CoNi3Ge2Si2 (Amm2)

The starting structure is that of NiSi (Pmmn), with 1/2 of the Si replaced by Ge and 1/4 of the Ni replaced by Co in one ordered arrangement.

How was it computed?
Structure relaxed by r2SCAN in the program VASP. Relaxed separately: PBEsol (VASP) and the machine-learned potential SevenNet-0.

Computing times, on virtual CPUs of a shared AMD EPYC server
Method | k-points | One run
r2SCAN (VASP) | 13×8×8 | not given
r2SCAN (GPAW) | 13×8×8 | 5.7 min on 8 CPUs
PBEsol (VASP) | 13×8×8 | not given
rMS-RPBEl (VASP) | 13×8×8 | not given
MS2 (VASP) | 13×8×8 | not given
HSE06 (VASP) | 10×6×6 | not given
SevenNet-0 | n/a | under 1 s on 1 CPU
One run is the wall time to compute the 8-atom cell from scratch, at fixed geometry with those k-points, plus any analysis of its bands, orbitals and charges, which differs between methods. HSE06 (VASP) takes its exact exchange from every second k-point along each axis.

The properties listed below are for a state with no moment on Co or Ni. The density of states is a broadened average over interpolated bands, and can be 20% or more from the value at the Fermi level itself.

Where are the atoms?
{"space_group": "Amm2 (No. 38)", "abc_angstrom": [3.219, 6.319, 9.457], "angles": [90, 90, 90], "sites": [["Si", "2b", 0.5, 0, 0.8357], ["Si", "2b", 0.5, 0, 0.3302], ["Co", "2b", 0.5, 0, 0.0775], ["Ni", "4d", 0, 0.243, 0.4195], ["Ni", "2b", 0.5, 0, 0.5792], ["Ge", "4d", 0, 0.244, 0.1693]]}

What does the calculation predict?
Property | r2SCAN | PBEsol | SevenNet-0
Formation energy (eV/atom) | −0.240 | −0.396 | −0.330
Volume per atom (Å³) | 12.02 | 11.94 | 12.40
Bulk modulus (GPa) | n/a | n/a | 189
Density of states at E_F (states/eV per atom) | 0.19 | 0.21 | n/a

It has no band gap in r2SCAN, and the states at the Fermi level are mainly Co d and Ni d. It has none in HSE06 either.

What is known of its stability?
At 0 K, SevenNet-0 finds no imaginary vibration in a supercell of 16 atoms.